Relaxed structures: Ta2CoNiSi2

One point defect at a time was put into Ta2CoNiSi2: Ni-on-Si antisite (next to 3 Co and 1 Ni); Co vacancy; Co-on-Ni antisite. The perfect cell has 24 atoms. Its lattice was held, and the atoms relaxed.

A neutral Ni-on-Si antisite (next to 3 Co and 1 Ni) in Ta2CoNiSi2 (R3m), 24-atom cell, relaxed in PBEsol (VASP):
{"group": "R3m", "cell": {"a": 7.906, "c": 19.388}, "sites": [["Co", "3a", 0, 0, 0.502], ["Co", "9b", 0.173, 0.3461, 0.832], ["Ni", "3a", 0, 0, 0.005], ["Ni", "3a", 0, 0, 0.8771], ["Ni", "9b", 0.1675, 0.335, 0.3326], ["Si", "3a", 0, 0, 0.3761], ["Si", "9b", 0.0008, 0.5004, 0.8734], ["Si", "9b", 0.1669, 0.3338, 0.7095], ["Ta", "3a", 0, 0, 0.1261], ["Ta", "3a", 0, 0, 0.6236], ["Ta", "9b", 0.0106, 0.5053, 0.6206], ["Ta", "9b", 0.1714, 0.3428, 0.4619]]}

A neutral Co vacancy in Ta2CoNiSi2 (R3m), 24-atom cell, relaxed in PBEsol (VASP):
{"group": "R3m", "cell": {"a": 7.906, "c": 19.388}, "sites": [["Co", "9b", 0.167, 0.334, 0.8337], ["Ni", "3a", 0, 0, 0.9996], ["Ni", "9b", 0.1674, 0.3349, 0.3336], ["Si", "3a", 0, 0, 0.3721], ["Si", "3a", 0, 0, 0.8678], ["Si", "9b", 0.014, 0.507, 0.8758], ["Si", "9b", 0.0152, 0.5076, 0.3776], ["Ta", "3a", 0, 0, 0.1233], ["Ta", "3a", 0, 0, 0.6024], ["Ta", "9b", 0.0055, 0.5028, 0.6244], ["Ta", "9b", 0.0466, 0.5233, 0.1332]]}

A neutral Co-on-Ni antisite in Ta2CoNiSi2 (R3m), 24-atom cell, relaxed in PBEsol (VASP):
{"group": "R3m", "cell": {"a": 7.906, "c": 19.388}, "sites": [["Co", "3a", 0, 0, 0.5003], ["Co", "3a", 0, 0, 0.9998], ["Co", "9b", 0.0003, 0.5001, 0.5002], ["Ni", "9b", 0.1667, 0.3335, 0.3333], ["Si", "3a", 0, 0, 0.3757], ["Si", "3a", 0, 0, 0.8745], ["Si", "9b", 0.001, 0.5005, 0.8742], ["Si", "9b", 0.1676, 0.3351, 0.7092], ["Ta", "3a", 0, 0, 0.1252], ["Ta", "3a", 0, 0, 0.6236], ["Ta", "9b", 0.0031, 0.5015, 0.6242], ["Ta", "9b", 0.1668, 0.3337, 0.4593]]}
